Relaxed structures: HfCoZn

A uniaxial stress strained HfCoZn along [100]. Positive strain is tensile. Indices refer to the conventional cell of the ordered crystal (Cmcm). The atoms and the rest of the lattice relaxed, so that the only stress is the imposed one.

HfCoZn (Cmcm), relaxed in rev-vdW-DF2 (VASP):
{"group": "Cmcm", "cell": {"a": 3.993, "b": 8.848, "c": 5.042}, "sites": [["Co", "4c", 0, 0.4009, 0.25], ["Hf", "4c", 0, 0.2921, 0.75], ["Zn", "4a", 0, 0, 0]]}

HfCoZn (Cmcm), relaxed in r2SCAN+SOC (our DFT code):
{"group": "Cmcm", "cell": {"a": 3.982, "b": 8.869, "c": 5.023}, "sites": [["Co", "4c", 0, 0.4032, 0.25], ["Hf", "4c", 0, 0.2915, 0.75], ["Zn", "4a", 0, 0, 0]]}

HfCoZn (Cmcm), relaxed in rMS-RPBEl (VASP):
{"group": "Cmcm", "cell": {"a": 3.998, "b": 8.85, "c": 5.019}, "sites": [["Co", "4c", 0, 0.4021, 0.25], ["Hf", "4c", 0, 0.2919, 0.75], ["Zn", "4a", 0, 0, 0]]}

HfCoZn (Cmcm), relaxed in HSE12s+SOC (our DFT code):
{"group": "Cmcm", "cell": {"a": 4.141, "b": 8.707, "c": 5.159}, "sites": [["Co", "4c", 0, 0.3981, 0.25], ["Hf", "4c", 0, 0.297, 0.75], ["Zn", "4a", 0, 0, 0]]}

HfCoZn (Cmcm), -0.75% uniaxial strain along [100], relaxed in r2SCAN (our DFT code):
{"group": "Cmcm", "cell": {"a": 3.954, "b": 8.903, "c": 5.037}, "sites": [["Co", "4c", 0, 0.4032, 0.25], ["Hf", "4c", 0, 0.2914, 0.75], ["Zn", "4a", 0, 0, 0]]}

HfCoZn (Cmcm), -0.75% uniaxial strain along [100], relaxed in PBEsol (our DFT code):
{"group": "Cmcm", "cell": {"a": 3.937, "b": 8.848, "c": 5.01}, "sites": [["Co", "4c", 0, 0.403, 0.25], ["Hf", "4c", 0, 0.2917, 0.75], ["Zn", "4a", 0, 0, 0]]}

HfCoZn (Cmcm), -0.75% uniaxial strain along [100], relaxed in rMS-RPBEl (VASP):
{"group": "Cmcm", "cell": {"a": 3.968, "b": 8.88, "c": 5.029}, "sites": [["Co", "4c", 0, 0.402, 0.25], ["Hf", "4c", 0, 0.2916, 0.75], ["Zn", "4a", 0, 0, 0]]}

HfCoZn (Cmcm), -0.75% uniaxial strain along [100], relaxed in HSE06 (our DFT code):
{"group": "Cmcm", "cell": {"a": 3.974, "b": 8.906, "c": 5.055}, "sites": [["Co", "4c", 0, 0.4007, 0.25], ["Hf", "4c", 0, 0.2901, 0.75], ["Zn", "4a", 0, 0, 0]]}

HfCoZn (Cmcm), -0.75% uniaxial strain along [100], relaxed in HSE12s+SOC (our DFT code):
{"group": "Cmcm", "cell": {"a": 4.113, "b": 8.736, "c": 5.159}, "sites": [["Co", "4c", 0, 0.3987, 0.25], ["Hf", "4c", 0, 0.2965, 0.75], ["Zn", "4a", 0, 0, 0]]}

HfCoZn (Cmcm), +0.75% uniaxial strain along [100], relaxed in r2SCAN (our DFT code):
{"group": "Cmcm", "cell": {"a": 4.014, "b": 8.843, "c": 5.017}, "sites": [["Co", "4c", 0, 0.4034, 0.25], ["Hf", "4c", 0, 0.2917, 0.75], ["Zn", "4a", 0, 0, 0]]}

HfCoZn (Cmcm), +0.75% uniaxial strain along [100], relaxed in PBEsol (our DFT code):
{"group": "Cmcm", "cell": {"a": 3.997, "b": 8.792, "c": 4.989}, "sites": [["Co", "4c", 0, 0.4033, 0.25], ["Hf", "4c", 0, 0.292, 0.75], ["Zn", "4a", 0, 0, 0]]}

HfCoZn (Cmcm), +0.75% uniaxial strain along [100], relaxed in rMS-RPBEl (VASP):
{"group": "Cmcm", "cell": {"a": 4.028, "b": 8.819, "c": 5.01}, "sites": [["Co", "4c", 0, 0.4022, 0.25], ["Hf", "4c", 0, 0.2921, 0.75], ["Zn", "4a", 0, 0, 0]]}

HfCoZn (Cmcm), +0.75% uniaxial strain along [100], relaxed in HSE06 (our DFT code):
{"group": "Cmcm", "cell": {"a": 4.034, "b": 8.85, "c": 5.035}, "sites": [["Co", "4c", 0, 0.4009, 0.25], ["Hf", "4c", 0, 0.2908, 0.75], ["Zn", "4a", 0, 0, 0]]}

HfCoZn (Cmcm), +0.75% uniaxial strain along [100], relaxed in HSE12s+SOC (our DFT code):
{"group": "Cmcm", "cell": {"a": 4.175, "b": 8.673, "c": 5.164}, "sites": [["Co", "4c", 0, 0.3972, 0.25], ["Hf", "4c", 0, 0.2976, 0.75], ["Zn", "4a", 0, 0, 0]]}

HfCoZn (Cmcm), +1.5% uniaxial strain along [100], relaxed in r2SCAN (our DFT code):
{"group": "Cmcm", "cell": {"a": 4.043, "b": 8.816, "c": 5.007}, "sites": [["Co", "4c", 0, 0.4035, 0.25], ["Hf", "4c", 0, 0.2919, 0.75], ["Zn", "4a", 0, 0, 0]]}

HfCoZn (Cmcm), +1.5% uniaxial strain along [100], relaxed in PBEsol (our DFT code):
{"group": "Cmcm", "cell": {"a": 4.026, "b": 8.766, "c": 4.979}, "sites": [["Co", "4c", 0, 0.4035, 0.25], ["Hf", "4c", 0, 0.2921, 0.75], ["Zn", "4a", 0, 0, 0]]}

HfCoZn (Cmcm), +1.5% uniaxial strain along [100], relaxed in rev-vdW-DF2 (VASP):
{"group": "Cmcm", "cell": {"a": 4.053, "b": 8.79, "c": 5.023}, "sites": [["Co", "4c", 0, 0.401, 0.25], ["Hf", "4c", 0, 0.2925, 0.75], ["Zn", "4a", 0, 0, 0]]}

HfCoZn (Cmcm), +1.5% uniaxial strain along [100], relaxed in r2SCAN+SOC (our DFT code):
{"group": "Cmcm", "cell": {"a": 4.042, "b": 8.812, "c": 5.004}, "sites": [["Co", "4c", 0, 0.4034, 0.25], ["Hf", "4c", 0, 0.2919, 0.75], ["Zn", "4a", 0, 0, 0]]}

HfCoZn (Cmcm), +1.5% uniaxial strain along [100], relaxed in rMS-RPBEl (VASP):
{"group": "Cmcm", "cell": {"a": 4.058, "b": 8.789, "c": 5.002}, "sites": [["Co", "4c", 0, 0.4023, 0.25], ["Hf", "4c", 0, 0.2923, 0.75], ["Zn", "4a", 0, 0, 0]]}

HfCoZn (Cmcm), +1.5% uniaxial strain along [100], relaxed in HSE06 (our DFT code):
{"group": "Cmcm", "cell": {"a": 4.064, "b": 8.823, "c": 5.024}, "sites": [["Co", "4c", 0, 0.401, 0.25], ["Hf", "4c", 0, 0.2912, 0.75], ["Zn", "4a", 0, 0, 0]]}

HfCoZn (Cmcm), +1.5% uniaxial strain along [100], relaxed in HSE12s+SOC (our DFT code):
{"group": "Cmcm", "cell": {"a": 4.206, "b": 8.638, "c": 5.17}, "sites": [["Co", "4c", 0, 0.3961, 0.25], ["Hf", "4c", 0, 0.2983, 0.75], ["Zn", "4a", 0, 0, 0]]}

HfCoZn (Cmcm), +1.5% uniaxial strain along [100], other dimensions held, relaxed in r2SCAN (our DFT code):
{"group": "Cmcm", "cell": {"a": 4.043, "b": 8.872, "c": 5.027}, "sites": [["Co", "4c", 0, 0.4034, 0.25], ["Hf", "4c", 0, 0.2916, 0.75], ["Zn", "4a", 0, 0, 0]]}

HfCoZn (Cmcm), +1.5% uniaxial strain along [100], other dimensions held, relaxed in PBEsol (our DFT code):
{"group": "Cmcm", "cell": {"a": 4.026, "b": 8.819, "c": 4.999}, "sites": [["Co", "4c", 0, 0.4033, 0.25], ["Hf", "4c", 0, 0.2919, 0.75], ["Zn", "4a", 0, 0, 0]]}

HfCoZn (Cmcm), +1.5% uniaxial strain along [100], other dimensions held, relaxed in rMS-RPBEl (VASP):
{"group": "Cmcm", "cell": {"a": 4.058, "b": 8.85, "c": 5.019}, "sites": [["Co", "4c", 0, 0.4021, 0.25], ["Hf", "4c", 0, 0.292, 0.75], ["Zn", "4a", 0, 0, 0]]}

HfCoZn (Cmcm), +1.5% uniaxial strain along [100], other dimensions held, relaxed in HSE06 (our DFT code):
{"group": "Cmcm", "cell": {"a": 4.064, "b": 8.877, "c": 5.046}, "sites": [["Co", "4c", 0, 0.4008, 0.25], ["Hf", "4c", 0, 0.2907, 0.75], ["Zn", "4a", 0, 0, 0]]}

HfCoZn (Cmcm), +1.5% uniaxial strain along [100], other dimensions held, relaxed in HSE12s+SOC (our DFT code):
{"group": "Cmcm", "cell": {"a": 4.206, "b": 8.691, "c": 5.166}, "sites": [["Co", "4c", 0, 0.397, 0.25], ["Hf", "4c", 0, 0.2977, 0.75], ["Zn", "4a", 0, 0, 0]]}
